Relaxed structures from a DFT study of interstitial Mo in BeO (P63mc)

They can include metastable forms and reference structures, such as a clean host or a free molecule. Learned potentials proposed many of the starting structures, and made any amorphous part.

A periodic cell (Be52MoO52, charge +6), relaxed in HSE06:
105
Lattice="6.7271 6.991 0 -2.6908 9.3213 0 4.0363 2.3303 8.741" pbc="T T T"
Be -0.003 6.214 0.022
Be 2.727 6.203 0.025
Be 5.378 6.21 0.029
Be 4.01 8.52 0.029
Be 5.386 10.877 0.03
Be -1.375 8.349 0.099
Be 1.393 8.326 0.099
Be 2.891 10.907 0.109
Be 1.503 13.312 0.098
Be 1.295 2.353 1.335
O -0.094 10.912 1.605
O 1.342 3.824 1.672
O 4.096 3.898 1.716
O 0.017 6.183 1.689
O 2.702 6.195 1.671
O 5.405 6.227 1.696
O -1.348 8.475 1.716
O 1.348 8.511 1.688
O 4.041 8.533 1.674
O 6.765 8.582 1.673
O 2.687 10.871 1.714
O 5.355 10.888 1.7
O 4.043 13.191 2.006
Be 1.38 5.494 2.241
Be 4.046 5.483 2.224
Be 0.038 7.72 2.238
Be 2.713 7.742 2.239
Be 5.317 7.748 2.243
Be 1.416 10.013 2.245
Be 4.022 10.055 2.227
Be 5.447 12.404 2.194
Be 4.011 14.799 2.224
Be 2.835 3.225 2.333
Be -1.349 9.905 2.332
Be 2.662 12.377 2.251
Be 6.551 10.176 2.369
Be 4.055 13.19 3.745
O 1.374 5.414 3.847
O 4.029 5.45 3.847
O 5.392 7.777 3.849
O 1.331 10.075 3.836
O 4.033 10.055 3.844
O 2.693 3.104 3.87
O 0.038 7.757 3.852
O 2.7 7.752 3.871
O 8.096 7.753 3.869
O 6.725 10.076 3.895
O 2.68 12.408 4.027
O 5.411 12.399 4.032
O 4.047 14.765 4.031
Be 1.339 3.884 4.434
Be 3.946 3.959 4.392
Be 2.692 6.222 4.412
Be 5.287 6.276 4.367
Be 1.377 8.523 4.411
Be 4.031 8.514 4.41
Be 6.735 8.516 4.433
Be 2.69 10.731 4.366
Be 5.357 10.732 4.404
Be 0.018 10.867 4.425
Be 6.854 13.244 4.367
Be 5.512 15.563 4.395
Be 2.619 12.365 5.787
Be 5.479 12.366 5.774
Be 4.044 14.838 5.787
O 4.021 3.893 6.022
O 5.366 6.22 6.016
O 9.432 8.532 6.048
O 2.694 10.828 6.008
O 5.376 10.832 6.025
O 6.767 13.206 6.014
O 5.425 15.524 6.022
O 2.704 6.2 6.06
O 1.357 8.532 6.064
O 4.043 8.534 6.05
O 6.746 8.523 6.05
O 8.068 10.867 6.051
O 4.052 13.184 6.243
Be 4.036 5.439 6.534
Be 6.754 14.741 6.548
Be 2.665 3.08 6.558
Be 2.712 7.751 6.557
Be 5.394 7.79 6.556
Be 8.085 7.765 6.583
Be 1.34 10.085 6.566
Be 4.036 10.067 6.566
Be 6.744 10.074 6.583
Be 8.097 12.406 6.584
Mo 4.093 13.154 8.128
O 5.378 7.816 8.219
O 8.1 7.758 8.243
O 4.032 10.115 8.247
O 6.741 10.06 8.232
O 9.374 10.067 8.216
O 8.125 12.414 8.25
O 4.094 5.409 8.259
O 6.748 5.566 8.344
O 2.703 7.754 8.261
O 2.56 12.333 8.346
O 6.735 14.725 8.264
O 8.064 17.045 8.261
O 5.572 12.318 8.368
Be 8.091 15.507 8.591
Be 3.822 3.892 8.71
Be 5.282 6.386 8.709

A periodic cell (Be52MoO52, charge +5, net moment 1 μB), relaxed in HSE06:
105
Lattice="6.7271 6.991 0 -2.6908 9.3213 0 4.0363 2.3303 8.741" pbc="T T T"
Be 0.033 6.221 0.005
Be 5.496 6.298 0.027
Be -0.056 10.718 0.028
Be 2.76 10.626 0.072
Be 4.28 13.232 0.071
Be 2.561 4.73 1.198
O 3.877 3.959 1.505
O 1.362 3.915 1.625
O 2.678 6.175 1.627
O 5.414 6.218 1.645
O 4.044 8.515 1.639
O 6.737 8.552 1.641
O -0.006 10.832 1.644
O 5.384 10.861 1.645
O -0.028 6.236 1.678
O -1.345 8.527 1.691
O 1.344 8.525 1.66
O 2.7 10.83 1.665
O 4.049 13.188 1.67
Be 0.004 7.78 2.159
Be 2.705 7.826 2.203
Be 5.398 7.79 2.192
Be 4.066 10.05 2.212
Be -1.373 10.093 2.172
Be 1.353 10.066 2.206
Be 6.659 10.061 2.209
Be 5.38 12.391 2.208
Be 4.038 14.737 2.192
Be 2.639 2.934 2.277
Be 1.169 5.532 2.342
Be 4.153 5.556 2.279
Be 2.866 12.294 2.257
O 2.696 3.087 3.823
O 4.04 5.428 3.826
O 2.707 7.749 3.811
O 5.387 7.76 3.824
O 8.07 7.768 3.838
O 1.356 10.092 3.821
O 4.04 10.075 3.836
O 6.732 10.095 3.819
O 2.687 12.41 3.808
O 5.367 12.397 3.825
O 4.024 14.744 3.845
O 1.333 5.427 3.863
O -0.016 7.763 3.992
Be 5.338 15.552 4.064
Be 1.444 8.584 4.336
Be 6.704 8.557 4.341
Be 1.343 3.854 4.388
Be 4.044 3.866 4.37
Be 2.691 6.217 4.389
Be 5.367 6.231 4.361
Be 4.052 8.536 4.374
Be 2.705 10.849 4.381
Be 5.368 10.846 4.375
Be 0.031 10.858 4.363
Be 6.69 13.091 4.375
Be 4.032 13.166 4.357
Be 6.787 14.72 5.822
O 4.044 3.869 5.998
O 2.678 6.207 6.01
O 5.353 6.216 6
O 1.383 8.542 5.982
O 4.051 8.531 6.025
O 9.444 8.539 5.993
O 6.712 8.56 5.997
O 2.694 10.85 6.019
O 5.374 10.873 6.015
O 8.083 10.858 6.009
O 4.023 13.167 5.992
O 6.716 13.168 5.996
O 5.38 15.523 6.261
Be 8.076 7.914 6.388
Be 3.894 14.666 6.388
Be 2.708 3.115 6.534
Be 3.989 5.408 6.51
Be 2.72 7.748 6.546
Be 5.379 7.77 6.491
Be 1.369 10.082 6.528
Be 4.041 10.084 6.544
Be 6.718 10.141 6.512
Be 2.67 12.382 6.537
Be 5.371 12.404 6.531
Be 8.084 12.405 6.543
O 6.561 5.324 8.148
O 3.984 5.392 8.169
O 2.788 7.745 8.215
O 8.084 7.938 8.15
O 4.049 10.082 8.221
O 9.442 10.087 8.192
O 6.717 10.165 8.18
O 2.67 12.37 8.206
O 8.106 12.366 8.197
O 5.381 12.462 8.213
O 8.063 17.032 8.216
O 5.464 7.726 8.25
O 7.046 14.566 8.326
Mo 5.581 15.41 8.25
Be 5.197 6.172 8.634
Be 6.681 8.717 8.633
Be 4.031 3.859 8.729
Be 2.703 10.846 8.737
Be 5.362 10.877 8.735
Be 8.117 10.852 8.731
Be 9.407 13.173 8.738

A periodic cell (Be52MoO52, charge +4, net moment 2 μB), relaxed in HSE06:
105
Lattice="6.7271 6.991 0 -2.6908 9.3213 0 4.0363 2.3303 8.741" pbc="T T T"
Be -0.018 6.226 0.012
Be 2.725 6.203 0.012
Be 5.385 6.2 0.011
Be -1.41 8.385 0.042
Be 1.412 8.381 0.049
Be 4.024 8.522 0.012
Be 5.403 10.887 0.014
Be 4.042 13.164 0.014
Be 1.46 13.3 0.042
Be 2.864 10.867 0.051
Be 1.307 2.349 1.387
O 1.353 3.826 1.657
O 4.084 3.897 1.671
O 0.01 6.192 1.666
O 2.7 6.192 1.662
O 5.403 6.224 1.669
O -1.35 8.486 1.67
O 1.346 8.53 1.66
O 4.043 8.536 1.663
O 6.772 8.571 1.655
O -0.085 10.912 1.682
O 2.679 10.859 1.668
O 5.351 10.89 1.672
O 4.036 13.187 1.678
Be 1.36 5.504 2.228
Be 4.059 5.469 2.214
Be 0.02 7.727 2.217
Be 2.707 7.746 2.216
Be 5.317 7.732 2.231
Be 4.019 10.075 2.216
Be 2.722 12.41 2.218
Be 5.378 12.444 2.206
Be 4.013 14.72 2.213
Be 2.858 3.236 2.344
Be -1.378 9.88 2.342
Be 1.431 10.024 2.251
Be 6.537 10.201 2.356
O 1.361 5.418 3.834
O 4.048 5.434 3.843
O 0.014 7.749 3.84
O 2.699 7.754 3.844
O 5.393 7.765 3.838
O 1.344 10.081 3.837
O 4.035 10.082 3.84
O 2.71 3.108 3.878
O 8.076 7.737 3.875
O 6.72 10.093 3.88
O 2.704 12.418 3.877
O 5.385 12.416 3.874
O 4.045 14.735 3.877
Be 4.048 13.188 4.265
Be 1.347 3.891 4.413
Be 4.05 3.905 4.395
Be 2.704 6.212 4.385
Be 5.374 6.219 4.364
Be 1.358 8.515 4.391
Be 4.031 8.533 4.386
Be 6.722 8.522 4.413
Be 2.695 10.836 4.371
Be 5.355 10.848 4.4
Be 0.019 10.855 4.406
Be 6.761 13.2 4.365
Be 5.418 15.499 4.397
O 4.021 3.888 6.022
O 2.716 6.204 6.033
O 5.376 6.229 6.011
O 1.354 8.519 6.033
O 4.036 8.54 6.028
O 6.743 8.521 6.033
O 9.432 8.533 6.03
O 2.683 10.829 6.008
O 5.389 10.825 6.018
O 8.07 10.866 6.035
O 6.781 13.193 6.004
O 5.421 15.531 6.019
O 4.058 13.182 6.243
Be 2.569 12.331 6.416
Be 5.551 12.326 6.411
Be 4.051 14.895 6.416
Be 2.659 3.084 6.542
Be 4.042 5.443 6.52
Be 5.376 7.802 6.539
Be 4.032 10.07 6.55
Be 2.701 7.757 6.559
Be 8.098 7.772 6.562
Be 1.334 10.049 6.559
Be 6.75 10.056 6.564
Be 8.125 12.414 6.561
Be 6.76 14.738 6.551
O 4.104 5.409 8.239
O 6.737 5.688 8.154
O 2.704 7.755 8.226
O 5.366 7.834 8.205
O 8.103 7.776 8.219
O 6.757 10.044 8.217
O 4.029 10.131 8.224
O 9.367 10.069 8.202
O 2.459 12.28 8.152
O 5.676 12.254 8.155
O 8.158 12.41 8.224
O 6.712 14.707 8.226
O 8.045 17.022 8.222
Mo 4.092 13.156 8.322
Be 3.866 3.861 8.668
Be 5.327 6.376 8.671

A periodic cell (Be52MoO52, charge +3, net moment 3 μB), relaxed in HSE06:
105
Lattice="6.7271 6.991 0 -2.6908 9.3213 0 4.0363 2.3303 8.741" pbc="T T T"
Be 1.367 3.898 0.027
Be 0.009 6.204 0.023
Be 2.685 6.229 0.024
Be 1.368 8.555 0.029
Be 4.005 8.583 0.036
Be 0.059 10.898 0.047
Be 2.703 10.878 0.03
Be 5.378 10.889 0.024
Be 1.354 13.196 0.03
Be 4.04 13.157 0.042
Mo 6.735 6.995 0.672
O 1.351 3.881 1.668
O 4.044 3.895 1.684
O 0.005 6.231 1.654
O 2.711 6.218 1.659
O 1.347 8.547 1.669
O 4.061 8.547 1.674
O 0 10.87 1.702
O 2.699 10.879 1.688
O 5.399 10.876 1.66
O 4.04 13.221 1.685
O 5.408 6.23 1.929
O 6.74 8.523 1.932
O -1.358 8.563 1.933
Be 2.694 3.123 2.199
Be 1.351 5.449 2.185
Be 4.023 5.443 2.224
Be 0.025 7.754 2.224
Be 2.695 7.766 2.193
Be 1.363 10.089 2.202
Be 4.057 10.11 2.198
Be 6.737 10.125 2.219
Be 2.694 12.429 2.199
Be 5.408 12.428 2.196
Be 5.29 7.831 2.428
Be -1.247 10.152 2.439
Be 4.043 14.649 2.428
O 1.352 5.45 3.83
O 2.7 7.773 3.834
O 5.399 12.429 3.84
O 2.707 3.112 3.896
O 4.029 5.439 3.892
O 0.021 7.753 3.87
O 1.358 10.103 3.898
O 4.051 10.1 3.862
O 6.738 10.123 3.862
O 2.7 12.427 3.898
O 5.363 7.79 3.979
O 8.106 7.786 4.008
O 4.046 14.73 3.979
Be 4.046 3.914 4.314
Be 2.725 10.863 4.298
Be 1.324 3.925 4.351
Be 2.674 6.23 4.364
Be 5.389 6.22 4.42
Be 1.354 8.501 4.356
Be 4.012 8.543 4.414
Be 6.714 8.59 4.421
Be 0.021 10.887 4.378
Be 5.41 10.893 4.367
Be 4.091 13.187 4.404
Be 6.741 13.201 4.386
Be 5.414 15.501 4.424
O 2.671 6.249 6.015
O 1.342 8.509 6.002
O 4.029 8.52 6.043
O 5.424 10.889 6.017
O 8.056 10.914 5.998
O 4.088 13.201 6.029
O 6.735 13.204 6.046
O 4.052 3.928 6.106
O 5.418 6.237 6.052
O 9.408 8.543 6.116
O 6.699 8.578 6.053
O 2.733 10.855 6.104
O 5.387 15.499 6.054
Be 2.62 3.176 6.361
Be 1.358 10.001 6.361
Be 2.783 12.469 6.361
Be 4.037 5.648 6.487
Be 7.901 7.67 6.491
Be 4.222 10.007 6.487
Be 2.678 7.771 6.581
Be 5.383 7.777 6.595
Be 6.743 10.125 6.58
Be 5.425 12.428 6.585
Be 8.065 12.459 6.571
Be 4.052 14.744 6.59
Be 6.728 14.73 6.583
Be 4.051 4.044 7.795
Be 9.294 8.475 7.792
Be 2.833 10.799 7.797
O 4.041 5.516 8.138
O 8.021 7.734 8.142
O 4.112 10.07 8.137
O 9.406 10.123 8.06
O 2.726 12.443 8.065
O 8.082 17.064 8.063
O 6.733 5.423 8.239
O 2.685 7.783 8.226
O 5.389 7.772 8.232
O 6.753 10.113 8.227
O 5.391 12.43 8.237
O 8.085 12.433 8.225
O 6.737 14.764 8.237

A periodic cell (Be52MoO52, charge +2, net moment 2 μB), relaxed in HSE06:
105
Lattice="6.7271 6.991 0 -2.6908 9.3213 0 4.0363 2.3303 8.741" pbc="T T T"
Be 1.35 3.898 0.022
Be -0.008 6.205 0.016
Be 2.666 6.226 0.015
Be 1.351 8.555 0.023
Be 3.986 8.577 0.022
Be 0.038 10.889 0.032
Be 2.687 10.882 0.025
Be 5.36 10.892 0.021
Be 1.336 13.198 0.022
Be 4.025 13.174 0.031
Mo 6.716 7.002 0.638
O -0.01 6.229 1.647
O 1.335 3.881 1.663
O 4.027 3.896 1.673
O 2.687 6.218 1.651
O 1.335 8.551 1.663
O 4.038 8.551 1.667
O -0.012 10.874 1.69
O 2.683 10.883 1.679
O 5.378 10.878 1.657
O 4.024 13.222 1.674
O 5.365 6.234 1.949
O 6.722 8.529 1.967
O -1.349 8.566 1.954
Be 2.679 3.12 2.194
Be 1.334 5.448 2.179
Be 4.013 5.449 2.223
Be 0.001 7.764 2.222
Be 2.679 7.766 2.185
Be 1.344 10.095 2.197
Be 4.038 10.109 2.193
Be 6.719 10.111 2.219
Be 2.679 12.438 2.195
Be 5.386 12.435 2.188
Be 5.285 7.813 2.406
Be -1.275 10.135 2.415
Be 4.028 14.695 2.373
O 1.335 5.45 3.825
O 2.686 7.77 3.83
O 5.382 12.434 3.833
O 2.687 3.108 3.882
O 4.003 5.433 3.891
O 0.013 7.749 3.873
O 1.342 10.103 3.889
O 4.032 10.101 3.858
O 6.717 10.131 3.865
O 2.683 12.427 3.881
O 5.341 7.789 3.974
O 8.094 7.786 4.003
O 4.028 14.734 3.957
Be 1.311 3.92 4.346
Be 4.026 3.907 4.336
Be 2.705 10.868 4.313
Be 2.661 6.224 4.364
Be 5.369 6.214 4.406
Be 1.341 8.505 4.354
Be 3.998 8.542 4.407
Be 6.699 8.585 4.403
Be 0.003 10.887 4.385
Be 5.39 10.897 4.362
Be 4.066 13.197 4.387
Be 6.726 13.201 4.38
Be 5.394 15.503 4.404
O 2.66 6.238 6.015
O 5.394 6.226 6.047
O 1.331 8.504 5.995
O 4.012 8.52 6.037
O 6.684 8.573 6.043
O 5.402 10.889 6.01
O 8.034 10.916 5.984
O 4.075 13.205 6.011
O 6.72 13.203 6.039
O 5.372 15.5 6.044
O 4.034 3.921 6.07
O 9.393 8.541 6.11
O 2.717 10.855 6.092
Be 2.614 3.189 6.38
Be 1.34 10.001 6.385
Be 2.754 12.489 6.383
Be 4.022 5.58 6.491
Be 7.91 7.683 6.479
Be 4.187 10.015 6.481
Be 2.667 7.762 6.576
Be 5.365 7.767 6.583
Be 6.725 10.12 6.568
Be 5.403 12.43 6.575
Be 8.051 12.455 6.565
Be 4.035 14.745 6.577
Be 6.712 14.733 6.575
Be 9.273 8.507 7.848
Be 2.821 10.819 7.83
Be 4.018 4.012 8.009
O 9.322 10.136 8.016
O 2.768 12.445 8.027
O 8.074 17.036 8.043
O 4.023 5.519 8.148
O 8 7.733 8.137
O 4.101 10.067 8.133
O 6.719 5.424 8.231
O 2.671 7.779 8.221
O 5.371 7.77 8.224
O 6.724 10.111 8.218
O 5.385 12.432 8.229
O 8.064 12.438 8.22
O 6.72 14.764 8.228

A periodic cell (Be52MoO52, charge +1, net moment 1 μB), relaxed in HSE06:
105
Lattice="6.7271 6.991 0 -2.6908 9.3213 0 4.0363 2.3303 8.741" pbc="T T T"
Be 1.351 3.9 0.014
Be -0.002 6.2 0.012
Be 2.673 6.226 0.01
Be 1.357 8.552 0.019
Be 4.001 8.576 0.013
Be 0.024 10.89 0.018
Be 2.683 10.88 0.018
Be 5.363 10.891 0.015
Be 1.334 13.198 0.015
Be 4.025 13.173 0.015
Mo 6.708 6.994 0.637
O -0.008 6.223 1.646
O 2.687 6.217 1.648
O 1.335 3.887 1.656
O 4.023 3.89 1.663
O 1.337 8.546 1.658
O 4.036 8.551 1.661
O -0.013 10.874 1.675
O 2.681 10.88 1.667
O 5.377 10.882 1.651
O 4.024 13.215 1.666
O 5.355 6.212 1.99
O -1.34 8.544 1.99
O 6.721 8.563 1.992
Be 2.677 3.115 2.189
Be 1.336 5.447 2.179
Be 4.014 5.442 2.231
Be 0 7.76 2.23
Be 2.686 7.767 2.182
Be 1.338 10.094 2.19
Be 4.037 10.106 2.188
Be 6.718 10.115 2.228
Be 2.678 12.436 2.188
Be 5.382 12.435 2.185
Be 5.312 7.809 2.373
Be -1.3 10.132 2.38
Be 4.025 14.697 2.369
O 1.335 5.45 3.825
O 2.69 7.77 3.827
O 4.033 10.102 3.844
O 5.378 12.435 3.832
O 2.683 3.107 3.864
O 3.994 5.428 3.896
O 0.02 7.743 3.881
O 1.338 10.099 3.862
O 6.715 10.144 3.876
O 2.682 12.431 3.857
O 5.341 7.793 3.969
O 8.093 7.788 3.99
O 4.028 14.729 3.963
Be 1.316 3.918 4.349
Be 4.024 3.899 4.345
Be 2.699 10.87 4.324
Be 2.662 6.224 4.364
Be 5.367 6.217 4.393
Be 1.345 8.511 4.35
Be 4.006 8.548 4.402
Be 6.704 8.583 4.393
Be 0.003 10.884 4.387
Be 5.382 10.896 4.365
Be 4.056 13.195 4.387
Be 6.725 13.2 4.38
Be 5.394 15.511 4.394
O 4.035 3.917 6.04
O 2.661 6.237 6.013
O 5.39 6.231 6.042
O 1.336 8.504 5.983
O 4.011 8.534 6.037
O 6.694 8.573 6.041
O 2.712 10.86 6.02
O 5.388 10.888 6.014
O 8.034 10.915 5.981
O 4.07 13.204 6.007
O 6.718 13.202 6.035
O 5.377 15.511 6.041
O 9.401 8.545 6.079
Be 2.62 3.171 6.396
Be 1.356 10.019 6.394
Be 2.748 12.456 6.397
Be 4.025 5.556 6.483
Be 7.958 7.712 6.48
Be 4.121 10.053 6.487
Be 2.671 7.768 6.568
Be 5.368 7.776 6.572
Be 6.718 10.118 6.561
Be 5.394 12.429 6.571
Be 8.052 12.451 6.562
Be 6.716 14.741 6.564
Be 4.034 14.751 6.565
Be 9.315 8.496 8.005
O 9.315 10.173 8.006
O 2.773 12.475 8.011
O 8.078 16.979 8.005
Be 4.027 4.009 8.069
O 4.026 5.522 8.145
O 8.002 7.734 8.142
O 4.103 10.064 8.146
Be 2.788 10.812 8.097
O 6.719 5.431 8.222
O 2.677 7.772 8.217
O 5.376 7.772 8.219
O 6.726 10.112 8.214
O 5.382 12.429 8.224
O 8.062 12.445 8.216
O 6.716 14.757 8.22

A periodic cell (Be52MoO52), relaxed in HSE06:
105
Lattice="6.7271 6.991 0 -2.6908 9.3213 0 4.0363 2.3303 8.741" pbc="T T T"
Be 1.378 3.99 0.004
Be -0.038 6.218 0.004
Be 1.446 8.535 0.012
Be 2.732 10.845 0.01
Be 0.152 10.935 0.047
Be 5.371 10.906 0.008
Be 0.415 1.938 0.109
Be -0.814 8.704 0.118
Mo 6.7 6.973 0.635
O 0.361 1.828 1.647
O 5.107 6.068 1.65
O 2.632 6.23 1.646
O 4.017 3.851 1.651
O 1.394 3.994 1.652
O -0.017 6.244 1.651
O 1.469 8.547 1.658
O 4.081 8.534 1.656
O -0.935 8.715 1.656
O 0.156 10.94 1.676
O 2.755 10.867 1.661
O 5.406 10.906 1.653
O 4.004 13.211 1.659
Be 2.703 3.127 2.203
Be 3.883 5.358 2.216
Be 1.321 5.489 2.2
Be 5.269 7.599 2.231
Be 0.125 7.769 2.23
Be 2.739 7.763 2.196
Be 1.428 10.098 2.204
Be 4.086 10.09 2.193
Be 6.782 10.219 2.22
Be 2.679 12.409 2.195
Be 5.364 12.467 2.186
Be 3.807 14.722 2.224
Be -1.187 10.181 2.263
O 2.678 3.108 3.849
O 1.33 5.45 3.845
O 5.367 7.746 3.83
O 2.703 7.756 3.842
O 1.362 10.085 3.849
O 4.041 10.095 3.847
O 6.72 10.126 3.844
O 5.369 12.439 3.835
O 4.003 14.75 3.824
O 3.992 5.408 3.872
O 0.018 7.754 3.852
O 8.081 7.77 3.855
O 2.674 12.418 3.856
Be 6.716 8.552 4.331
Be 5.376 15.521 4.333
Be 1.335 3.896 4.376
Be 4.016 3.865 4.406
Be 2.67 6.213 4.391
Be 5.355 6.199 4.38
Be 1.353 8.532 4.379
Be 4.028 8.542 4.372
Be 0.002 10.868 4.369
Be 2.688 10.865 4.393
Be 5.376 10.887 4.371
Be 4.025 13.196 4.37
Be 6.718 13.203 4.383
O 2.676 6.214 6.031
O 5.37 6.21 6.013
O 1.326 8.514 6.003
O 4.011 8.541 6.011
O 6.682 8.548 5.976
O 9.368 8.514 5.971
O 5.367 10.879 6.009
O 8.047 10.881 5.999
O 4.034 13.196 6.012
O 6.72 13.189 6.024
O 5.358 15.499 5.982
O 4.02 3.867 6.071
O 2.666 10.863 6.062
Be 4.02 5.446 6.541
Be 7.992 7.724 6.468
Be 5.351 7.774 6.534
Be 1.274 10.062 6.545
Be 4.034 10.089 6.533
Be 6.713 10.095 6.535
Be 9.361 10.055 6.538
Be 4.022 14.745 6.54
Be 6.707 14.736 6.55
Be 2.663 7.772 6.56
Be 2.696 12.423 6.555
Be 5.386 12.419 6.551
Be 8.069 12.415 6.56
O 7.828 7.638 8.117
O 9.146 9.901 8.093
O 7.74 16.93 8.101
O 6.703 5.431 8.201
O 4.056 5.564 8.175
O 2.647 7.798 8.211
O 5.322 7.801 8.182
O 4.141 10.068 8.168
O 6.71 10.083 8.186
O 5.437 12.407 8.212
O 8.104 12.404 8.211
O 2.879 12.52 8.212
O 6.674 14.688 8.206
Be 9.086 8.363 8.487
Be 6.637 8.55 8.729
Be 8.07 10.834 8.735
Be 5.338 15.48 8.738
Be 7.994 15.52 8.737

A periodic cell (Be52MoO52, charge -1, net moment 1 μB), relaxed in HSE06:
105
Lattice="6.7271 6.991 0 -2.6908 9.3213 0 4.0363 2.3303 8.741" pbc="T T T"
Be 1.328 3.904 0.007
Be 5.426 6.189 0.023
Be 1.475 13.09 0.25
O 1.361 3.879 1.631
O -0.004 6.213 1.631
O -1.332 8.531 1.594
O 1.339 8.549 1.623
O 4.033 8.546 1.612
O 6.745 8.546 1.637
O 0.043 10.903 1.574
O 2.73 10.871 1.623
O 5.381 10.882 1.607
O 4.039 13.212 1.646
O 2.678 6.223 1.666
O 5.42 6.229 1.672
O 1.382 13.139 1.783
Be -1.284 10.089 2.141
Be 1.387 10.092 2.14
Be 6.723 10.106 2.146
Be 2.686 3.094 2.194
Be 1.343 5.439 2.176
Be 4.047 5.448 2.18
Be 0.002 7.764 2.169
Be 2.683 7.766 2.17
Be 5.376 7.775 2.157
Be 4.058 10.09 2.17
Be 2.739 12.398 2.239
Be 5.389 12.437 2.161
Be 4.056 14.777 2.176
O 6.667 10.178 3.746
O 5.701 16.993 3.667
O 2.703 3.122 3.793
O 1.338 5.407 3.822
O 4.033 5.442 3.818
O 0.019 7.724 3.806
O 2.648 7.74 3.794
O 5.253 7.774 3.754
O 1.487 10.073 3.753
O 4.06 10.12 3.806
O 5.371 12.472 3.802
O 4.039 14.79 3.814
O 2.715 12.434 3.854
Be 0.187 10.875 4.233
Be 1.318 3.828 4.329
Be 2.677 6.2 4.344
Be 5.37 6.271 4.342
Be 1.341 8.531 4.338
Be 4.04 13.239 4.344
Be 6.737 13.198 4.348
Be 5.403 15.571 4.307
Be 4.037 3.903 4.36
Be 3.94 8.552 4.392
Be 6.349 8.714 4.388
Be 2.747 10.875 4.378
Be 5.355 10.944 4.359
O 0.401 10.985 5.833
Mo 7.827 8.279 5.876
O 5.987 8.99 5.884
O 4.039 3.931 6.013
O 2.644 6.182 5.999
O 5.289 6.193 5.976
O 1.286 8.533 5.996
O 3.761 8.597 5.956
O 8.03 10.779 5.984
O 2.765 10.913 6.016
O 5.301 11.09 6.004
O 4 13.248 5.992
O 6.746 13.189 6.01
O 5.424 15.38 6.009
Be 3.951 14.756 6.389
Be 2.761 3.063 6.542
Be 3.997 5.452 6.534
Be 2.628 7.76 6.525
Be 1.446 10.084 6.516
Be 4.039 10.074 6.505
Be 2.687 12.44 6.524
Be 8.064 12.385 6.522
Be 5.351 12.531 6.545
Be 6.764 14.72 6.545
Be 5.684 7.665 6.64
Be 6.533 10.262 6.597
Be 7.579 6.949 7.336
O 4.043 5.435 8.198
O 6.789 5.532 8.166
O 2.672 7.754 8.195
O 4.05 10.098 8.181
O 6.702 10.128 8.22
O 9.437 10.069 8.197
O 8.084 12.397 8.171
O 2.711 12.454 8.183
O 5.389 12.463 8.194
O 6.757 14.729 8.231
O 8.1 17.079 8.183
O 5.344 7.765 8.259
O 8.145 7.63 8.59
Be 4.048 3.881 8.732
Be 4.018 8.548 8.71
Be 6.732 8.543 8.734
Be 2.712 10.873 8.703
Be 5.361 10.887 8.738
Be 8.078 10.855 8.717
Be 4.058 13.225 8.702
Be 6.762 13.178 8.729
Be 9.418 13.202 8.714
Be 8.095 15.535 8.737

A periodic cell (Be52MoO52, charge -2), relaxed in HSE06:
105
Lattice="6.7271 6.991 0 -2.6908 9.3213 0 4.0363 2.3303 8.741" pbc="T T T"
Be 1.354 3.925 0.001
Be 5.424 6.178 0.045
Be 1.314 8.56 0.014
Be 4.048 13.198 0.001
Be 1.409 13.049 0.245
O 1.362 3.881 1.631
O 0.001 6.209 1.627
O -1.332 8.524 1.601
O 1.33 8.546 1.638
O 4.031 8.55 1.615
O 6.743 8.545 1.644
O 0.039 10.889 1.59
O 2.729 10.862 1.627
O 5.378 10.883 1.607
O 5.435 6.225 1.685
O 4.037 13.207 1.652
O 2.697 6.211 1.778
O 1.375 13.104 1.797
Be 5.361 7.762 2.15
Be -1.285 10.085 2.142
Be 1.387 10.081 2.148
Be 6.726 10.115 2.135
Be 2.682 3.09 2.201
Be 4.026 5.444 2.172
Be 1.379 5.454 2.168
Be 2.682 7.727 2.172
Be 0.006 7.755 2.171
Be 4.056 10.085 2.174
Be 2.732 12.394 2.245
Be 5.394 12.437 2.162
Be 4.056 14.773 2.187
O 5.219 7.744 3.736
O 6.659 10.178 3.73
O 5.703 17.006 3.664
O 2.701 3.122 3.799
O 1.324 5.404 3.84
O 4.046 5.425 3.85
O 0.011 7.726 3.813
O 2.636 7.747 3.816
O 1.495 10.073 3.76
O 4.06 10.123 3.807
O 5.367 12.472 3.807
O 4.049 14.792 3.822
O 2.721 12.435 3.867
Be 0.203 10.877 4.235
Be 1.313 3.831 4.327
Be 2.677 6.197 4.334
Be 1.337 8.528 4.348
Be 6.283 8.708 4.338
Be 5.404 15.584 4.314
Be 4.036 3.9 4.38
Be 5.374 6.254 4.355
Be 3.921 8.553 4.409
Be 2.752 10.879 4.389
Be 5.356 10.942 4.375
Be 4.044 13.247 4.367
Be 6.732 13.195 4.354
Mo 7.795 8.376 5.8
O 5.862 8.97 5.786
O 0.416 10.985 5.825
O 4.036 3.933 6.034
O 2.645 6.181 6.006
O 5.332 6.199 5.998
O 1.255 8.53 6.005
O 3.678 8.629 5.952
O 8.027 10.779 5.964
O 2.764 10.931 6.023
O 5.306 11.091 6.009
O 6.738 13.19 6.017
O 4.006 13.261 6.015
O 5.412 15.412 6.022
Be 4.011 5.462 6.542
Be 2.602 7.757 6.536
Be 1.444 10.084 6.516
Be 4.039 10.078 6.503
Be 8.058 12.373 6.519
Be 2.685 12.45 6.537
Be 6.747 14.713 6.549
Be 3.986 14.769 6.495
Be 2.731 3.035 6.563
Be 5.752 7.657 6.613
Be 6.547 10.167 6.601
Be 5.35 12.519 6.562
Be 7.838 7.136 7.264
O 4.043 5.442 8.205
O 6.758 5.47 8.205
O 2.669 7.755 8.202
O 5.359 7.771 8.21
Be 6.886 8.582 8.183
O 4.046 10.1 8.184
O 9.432 10.072 8.22
O 6.675 10.203 8.236
O 2.697 12.442 8.197
O 8.087 12.405 8.171
O 5.376 12.465 8.209
O 6.746 14.715 8.232
O 8.1 17.074 8.186
Be 4.042 3.886 8.74
O 8.182 7.573 8.666
Be 4.051 8.544 8.697
Be 2.708 10.863 8.707
Be 8.065 10.864 8.725
Be 4.041 13.218 8.719
Be 6.756 13.172 8.731
Be 9.419 13.206 8.713
